Relaxed structures: Sc4AlN5

Shear strain was applied to Sc4AlN5 between [11-20] and [1-100]. The strain is the decrease of the right angle between them, in hundredths of a radian. Indices refer to the conventional cell of the ordered crystal (R-3m). On the cubic axes of the simpler crystal in which Al and Sc aren't told apart, [11-20] is of the type <110> and [1-100] is of the type <211>. Only the atoms relaxed in the strained cells.

Sc4AlN5 (R-3m), +1.2% shear strain between [11-20] and [1-100], relaxed in PBE (VASP):
{"group": "P-1", "cell": {"a": 3.126, "b": 3.142, "c": 12.9, "alpha": 83.05, "beta": 83.07, "gamma": 60.52}, "sites": [["Al", "1a", 0, 0, 0], ["N", "1h", 0.5, 0.5, 0.5], ["N", "2i", 0.0981, 0.1003, 0.7057], ["N", "2i", 0.3039, 0.2998, 0.0885], ["Sc", "2i", 0.201, 0.1999, 0.3972], ["Sc", "2i", 0.3971, 0.4001, 0.8088]]}

Sc4AlN5 (R-3m), +2.4% shear strain between [11-20] and [1-100], relaxed in PBE (VASP):
{"group": "P-1", "cell": {"a": 3.11, "b": 3.142, "c": 12.898, "alpha": 83.1, "beta": 83.13, "gamma": 61.03}, "sites": [["Al", "1a", 0, 0, 0], ["N", "1h", 0.5, 0.5, 0.5], ["N", "2i", 0.098, 0.1025, 0.7057], ["N", "2i", 0.3041, 0.2958, 0.0885], ["Sc", "2i", 0.201, 0.1988, 0.3972], ["Sc", "2i", 0.397, 0.403, 0.8088]]}

Sc4AlN5 (R-3m), +3.6% shear strain between [11-20] and [1-100], relaxed in PBE (VASP):
{"group": "P-1", "cell": {"a": 3.093, "b": 3.143, "c": 12.897, "alpha": 83.15, "beta": 83.19, "gamma": 61.56}, "sites": [["Al", "1a", 0, 0, 0], ["N", "1h", 0.5, 0.5, 0.5], ["N", "2i", 0.0979, 0.1046, 0.7057], ["N", "2i", 0.3044, 0.2919, 0.0886], ["Sc", "2i", 0.201, 0.1978, 0.3972], ["Sc", "2i", 0.3969, 0.4059, 0.8087]]}
